YAl2B2N5 (Imm2)

YAl2B2N5 was modelled from GaAl2B2N5 (Imm2; itself made from AlN by substitution) by replacing Ga by Y.

How was it computed?
Structure relaxed by HSE06 in our DFT code. Relaxed separately: r2SCAN (our DFT code) and the machine-learned potential PET-OMat-S.

Computing times, on virtual CPUs of a shared AMD EPYC server
Method | k-points | One run
HSE06 (our DFT code) | 8×8×8 | 54 s on 4 CPUs
r2SCAN (our DFT code) | 8×8×8 | 54 s on 1 CPU
SCAN (VASP) | 8×8×8 | not given
DSH (our DFT code) | 5×5×5 | 72 s on 1 CPU
PET-OMat-S | n/a | under 1 s on 1 CPU
One run is the wall time to compute the 10-atom cell from scratch, at fixed geometry with those k-points, plus any analysis of its bands, orbitals and charges, which differs between methods. One run of DSH (our DFT code) leaves out the run for its permittivity.

A machine-learned potential finds that this structure, once disturbed, distorts and gains at least 235 meV per atom.

Where are the atoms?
{"space_group": "Imm2 (No. 44)", "abc_angstrom": [2.935, 14.488, 4.419], "angles": [90, 90, 90], "sites": [["B", "4d", 0, 0.1013, 0.9997], ["N", "4d", 0, 0.1834, 0.7515], ["N", "4d", 0, 0.3826, 0.6909], ["N", "2a", 0, 0, 0.8725], ["Al", "4d", 0, 0.2935, 0.9914], ["Y", "2b", 0, 0.5, 0.0106]]}

What is known of its stability?
At 0 K, HSE06 finds it unstable, with imaginary vibration at the zone centre (down to 47i cm⁻¹).

What does the calculation predict?
Property | Method and value
Band gap (eV) | HSE06 gives 2.06, r2SCAN gives 1.22
Formation energy (eV/atom) | HSE06 gives −0.922, r2SCAN gives −1.021, PET-OMat-S gives −0.931
Volume per atom (Å³) | HSE06 gives 9.39, r2SCAN gives 9.47, PET-OMat-S gives 9.61
Harmonic-mean electron mass (m_e) | r2SCAN gives 0.415
Harmonic-mean hole mass (m_e) | r2SCAN gives 1.56
Highest TO phonon at Γ (cm⁻¹) | HSE06 gives 944, r2SCAN gives 924, PET-OMat-S gives 909

In HSE06 the gap is indirect.